Relaxed structures: GeSe

Biaxial strain was applied to GeSe in the (100) plane. Positive strain is tensile. The atoms and the rest of the lattice relaxed, so that the only stress is the imposed one.

GeSe (Pnma), -0.8% biaxial strain in the (100) plane, relaxed in rev-vdW-DF2 (VASP):
{"group": "Pnma", "cell": {"a": 11.03, "b": 3.86, "c": 4.346}, "sites": [["Ge", "4c", 0.1236, 0.25, 0.1116], ["Se", "4c", 0.1449, 0.75, 0.5098]]}

GeSe (Pnma), -1.6% biaxial strain in the (100) plane, relaxed in rev-vdW-DF2 (VASP):
{"group": "Pnma", "cell": {"a": 11.065, "b": 3.829, "c": 4.311}, "sites": [["Ge", "4c", 0.1242, 0.25, 0.1097], ["Se", "4c", 0.1446, 0.75, 0.513]]}

GeSe (Pnma), -2.4% biaxial strain in the (100) plane, relaxed in rev-vdW-DF2 (VASP) (doubtful):
{"group": "Pnma", "cell": {"a": 11.087, "b": 3.798, "c": 4.276}, "sites": [["Ge", "4c", 0.1242, 0.25, 0.1076], ["Se", "4c", 0.1445, 0.75, 0.5155]]}

GeSe (Pnma), -2.4% biaxial strain in the (100) plane, other dimensions held, relaxed in rev-vdW-DF2 (VASP):
{"group": "Pnma", "cell": {"a": 11.003, "b": 3.798, "c": 4.276}, "sites": [["Ge", "4c", 0.1223, 0.25, 0.1068], ["Se", "4c", 0.1447, 0.75, 0.5134]]}
